Relaxed structures: SrZn3Ga9

The amount of Si in SrZn3Ga9 was varied, by putting it in place of one Ga atom (site 1 of 5) in cells of 26 and 13 atoms. In each cell the atoms and the lattice relaxed.

SrZn3Ga9 (C2/m), relaxed in HSE06:
{"group": "C2/m", "cell": {"a": 5.173, "b": 15.221, "c": 6.803, "beta": 112.06}, "sites": [["Ga", "2c", 0, 0, 0.5], ["Ga", "8j", 0.1072, 0.3818, 0.2235], ["Ga", "8j", 0.1756, 0.1803, 0.3555], ["Sr", "2a", 0, 0, 0], ["Zn", "2d", 0, 0.5, 0.5], ["Zn", "4e", 0.25, 0.25, 0]]}

SrZn3Ga9 (C2/m), relaxed in HISS:
{"group": "C2/m", "cell": {"a": 5.132, "b": 15.193, "c": 6.752, "beta": 112.03}, "sites": [["Ga", "2c", 0, 0, 0.5], ["Ga", "8j", 0.108, 0.3803, 0.2251], ["Ga", "8j", 0.1749, 0.1806, 0.3549], ["Sr", "2a", 0, 0, 0], ["Zn", "2d", 0, 0.5, 0.5], ["Zn", "4e", 0.25, 0.25, 0]]}

Si substituting for Ga (site 1 of 5) in SrZn3Ga9 (C2/m), 5.56% Si, relaxed in PBEsol:
26
Lattice="2.906 -0.0083 6.059 2.6173 7.4437 -0.1599 -7.3039 -0.1005 6.5394" pbc="T T T"
Sr 2.608 7.435 -0.14
Ga 2.686 4.759 2.054
Ga 0.141 2.686 2.167
Zn 4.055 7.426 2.847
Si -1.099 -0.027 3.15
Zn -3.636 -0.037 3.292
Ga 0.277 4.703 3.972
Ga -2.268 2.63 4.085
Ga 2.865 5.725 4.644
Ga 0.313 1.65 4.789
Ga -2.209 5.648 4.9
Ga -4.787 1.653 5.056
Zn 4.215 3.758 5.974
Zn 1.662 3.691 6.099
Zn -0.89 3.623 6.224
Sr -2.19 -0.046 6.279
Zn -3.443 3.644 6.339
Ga 3.012 5.731 7.409
Ga 0.46 1.656 7.554
Ga -2.098 5.636 7.623
Ga -4.676 1.641 7.779
Ga 0.5 4.728 8.333
Ga -2.064 2.606 8.473
Ga -3.298 -0.082 9.449
Ga -1.916 4.675 10.264
Ga -4.48 2.552 10.405

Si substituting for Ga (site 1 of 5) in SrZn3Ga9 (C2/m), 5.56% Si, relaxed in HSE06:
26
Lattice="2.9415 -0.0247 6.1504 2.6634 7.5805 -0.1891 -7.4126 -0.1327 6.6477" pbc="T T T"
Sr 2.65 7.575 -0.164
Ga 2.722 4.843 2.071
Ga 0.155 2.74 2.192
Zn 4.117 7.562 2.869
Si -1.118 -0.039 3.2
Zn -3.689 -0.06 3.341
Ga 0.273 4.762 4.018
Ga -2.294 2.659 4.139
Ga 2.896 5.798 4.676
Ga 0.311 1.675 4.856
Ga -2.248 5.714 4.953
Ga -4.854 1.669 5.128
Zn 4.273 3.812 6.045
Zn 1.685 3.739 6.18
Zn -0.904 3.665 6.315
Sr -2.222 -0.073 6.374
Zn -3.492 3.685 6.429
Ga 3.059 5.803 7.505
Ga 0.474 1.679 7.684
Ga -2.131 5.7 7.73
Ga -4.737 1.655 7.904
Ga 0.502 4.797 8.453
Ga -2.093 2.626 8.602
Ga -3.353 -0.118 9.599
Ga -1.95 4.718 10.406
Ga -4.546 2.547 10.556

Si substituting for Ga (site 1 of 5) in SrZn3Ga9 (C2/m), 5.56% Si, relaxed in HISS:
26
Lattice="2.913 -0.0312 6.1035 2.6595 7.5693 -0.2062 -7.3634 -0.1618 6.608" pbc="T T T"
Sr 2.646 7.556 -0.181
Ga 2.707 4.833 2.042
Ga 0.169 2.745 2.162
Zn 4.102 7.536 2.832
Si -1.113 -0.048 3.178
Zn -3.667 -0.064 3.317
Ga 0.265 4.728 3.988
Ga -2.273 2.64 4.108
Ga 2.871 5.757 4.617
Ga 0.317 1.676 4.81
Ga -2.222 5.666 4.898
Ga -4.816 1.66 5.092
Zn 4.245 3.811 5.987
Zn 1.674 3.721 6.126
Sr -2.211 -0.083 6.33
Zn -0.898 3.631 6.266
Zn -3.465 3.655 6.379
Ga 3.03 5.766 7.443
Ga 0.476 1.685 7.636
Ga -2.113 5.651 7.665
Ga -4.707 1.645 7.86
Ga 0.49 4.778 8.375
Ga -2.079 2.604 8.536
Ga -3.338 -0.145 9.534
Ga -1.937 4.675 10.325
Ga -4.506 2.502 10.486

Si substituting for Ga (site 1 of 5) in SrZn3Ga9 (C2/m), 11.1% Si, relaxed in PBEsol:
13
Lattice="-5.1142 0 0.2491 -2.2157 0 6.2822 -2.5571 7.372 0.1245" pbc="T T T"
Sr -0.013 0.007 0.007
Zn -1.292 3.693 0.07
Zn -3.849 3.693 0.194
Ga -2.502 1.673 1.5
Ga -5.059 5.714 1.625
Ga -2.461 4.729 2.319
Ga -5.018 2.658 2.443
Si -1.122 0.008 3.148
Zn -3.679 0.007 3.274
Ga -4.896 4.729 4.228
Ga -7.454 2.658 4.353
Ga -4.855 1.673 5.046
Ga -7.412 5.714 5.171
